Relaxed structures: SrCuMnGe2

The Mn and Cu atoms of SrCuMnGe2 were arranged in different patterns on the sites that they share. All patterns used one cell of 15 atoms with 6 of these sites, and the atoms and the lattice relaxed.

SrCuMnGe2 (F222), I-4m2 order, spin-polarized, relaxed in PBEsol:
{"group": "F222", "cell": {"a": 5.942, "b": 5.946, "c": 10.434}, "sites": [["Cu", "4c", 0.25, 0.25, 0.25], ["Ge", "8g", 0, 0, 0.3721], ["Mn", "4d", 0.25, 0.25, 0.75], ["Sr", "4a", 0, 0, 0]]}

SrCuMnGe2 (F222), I-4m2 order, spin-polarized, relaxed in r2SCAN:
{"group": "F222", "cell": {"a": 6.056, "b": 6.063, "c": 10.575}, "sites": [["Cu", "4d", 0.25, 0.25, 0.75], ["Ge", "8g", 0, 0, 0.3769], ["Mn", "4c", 0.25, 0.25, 0.25], ["Sr", "4a", 0, 0, 0]]}

SrCuMnGe2 (F222), F222 order, spin-polarized, not the ground state, relaxed in r2SCAN (doubtful):
{"group": "F222", "cell": {"a": 6.034, "b": 10.577, "c": 18.331}, "sites": [["Cu", "4c", 0.25, 0.25, 0.25], ["Cu", "8h", 0.25, 0.25, 0.081], ["Ge", "8f", 0, 0.1217, 0], ["Ge", "16k", 0.006, 0.1237, 0.3339], ["Mn", "4d", 0.25, 0.25, 0.75], ["Mn", "8h", 0.25, 0.25, 0.5815], ["Sr", "4b", 0, 0, 0.5], ["Sr", "8g", 0, 0, 0.167]]}

SrCuMnGe2 (C2), spin-polarized, not the ground state, relaxed in r2SCAN (doubtful):
{"group": "C2", "cell": {"a": 6.095, "b": 18.15, "c": 6.095, "beta": 119.76}, "sites": [["Cu", "2b", 0, 0.0816, 0.5], ["Cu", "2b", 0, 0.2509, 0.5], ["Cu", "2b", 0, 0.5839, 0.5], ["Ge", "4c", 0.1205, 0.5029, 0.2443], ["Ge", "4c", 0.1212, 0.1653, 0.2502], ["Ge", "4c", 0.1251, 0.832, 0.2462], ["Mn", "2b", 0, 0.417, 0.5], ["Mn", "2b", 0, 0.7473, 0.5], ["Mn", "2b", 0, 0.919, 0.5], ["Sr", "2a", 0, 0.0035, 0], ["Sr", "2a", 0, 0.331, 0], ["Sr", "2a", 0, 0.6654, 0]]}
